Relaxed structures: CaPd2

Hydrostatic pressure was applied to CaPd2. The atoms and the lattice relaxed at each pressure.

CaPd2 (Fd-3m), at 1.5 GPa, relaxed in PBE (VASP):
{"group": "Fd-3m", "origin": 2, "cell": {"a": 7.701}, "sites": [["Ca", "8b", 0.125, 0.125, 0.625], ["Pd", "16c", 0, 0, 0]]}

CaPd2 (Fd-3m), at 1.5 GPa, relaxed in r2SCAN (VASP):
{"group": "Fd-3m", "origin": 2, "cell": {"a": 7.645}, "sites": [["Ca", "8b", 0.125, 0.125, 0.625], ["Pd", "16c", 0, 0, 0]]}

CaPd2 (Fd-3m), at 3 GPa, relaxed in PBE (VASP):
{"group": "Fd-3m", "origin": 2, "cell": {"a": 7.664}, "sites": [["Ca", "8b", 0.125, 0.125, 0.625], ["Pd", "16c", 0, 0, 0]]}

CaPd2 (Fd-3m), at 3 GPa, relaxed in r2SCAN (VASP):
{"group": "Fd-3m", "origin": 2, "cell": {"a": 7.611}, "sites": [["Ca", "8b", 0.125, 0.125, 0.625], ["Pd", "16c", 0, 0, 0]]}

CaPd2 (Fd-3m), at 4.5 GPa, relaxed in PBE (VASP):
{"group": "Fd-3m", "origin": 2, "cell": {"a": 7.63}, "sites": [["Ca", "8b", 0.125, 0.125, 0.625], ["Pd", "16c", 0, 0, 0]]}

CaPd2 (Fd-3m), at 4.5 GPa, relaxed in r2SCAN (VASP):
{"group": "Fd-3m", "origin": 2, "cell": {"a": 7.58}, "sites": [["Ca", "8b", 0.125, 0.125, 0.625], ["Pd", "16c", 0, 0, 0]]}

CaPd2 (Fd-3m), at 6 GPa, relaxed in PBE (VASP):
{"group": "Fd-3m", "origin": 2, "cell": {"a": 7.598}, "sites": [["Ca", "8b", 0.125, 0.125, 0.625], ["Pd", "16c", 0, 0, 0]]}

CaPd2 (Fd-3m), at 6 GPa, relaxed in PBEsol (Quantum ESPRESSO):
{"group": "Fd-3m", "origin": 2, "cell": {"a": 7.489}, "sites": [["Ca", "8b", 0.125, 0.125, 0.625], ["Pd", "16c", 0, 0, 0]]}

CaPd2 (Fd-3m), at 6 GPa, relaxed in r2SCAN (VASP):
{"group": "Fd-3m", "origin": 2, "cell": {"a": 7.551}, "sites": [["Ca", "8b", 0.125, 0.125, 0.625], ["Pd", "16c", 0, 0, 0]]}
